Relaxed structures: WReSSe3

In WReSSe3, every W atom was replaced by Nb or Mo. Each began in the structure of WReSSe3, and the atoms and the lattice relaxed within its symmetry.

NbReSSe3 (P3m1), unstable to distortion according to a learned potential, relaxed in PBE+D3(BJ) (VASP):
{"group": "P3m1", "cell": {"a": 3.351, "c": 12.127}, "sites": [["Nb", "1b", "1/3", "2/3", 0.2499], ["Re", "1c", "2/3", "1/3", 0.7561], ["S", "1b", "1/3", "2/3", 0.8726], ["Se", "1b", "1/3", "2/3", 0.6215], ["Se", "1c", "2/3", "1/3", 0.1092], ["Se", "1c", "2/3", "1/3", 0.3906]]}

MoReSSe3 (P3m1), spin-polarized, unstable to distortion according to a learned potential, relaxed in PBE+D3(BJ) (VASP):
{"group": "P3m1", "cell": {"a": 3.243, "c": 12.457}, "sites": [["Mo", "1b", "1/3", "2/3", 0.2485], ["Re", "1c", "2/3", "1/3", 0.7591], ["S", "1b", "1/3", "2/3", 0.8761], ["Se", "1b", "1/3", "2/3", 0.619], ["Se", "1c", "2/3", "1/3", 0.1129], ["Se", "1c", "2/3", "1/3", 0.3843]]}
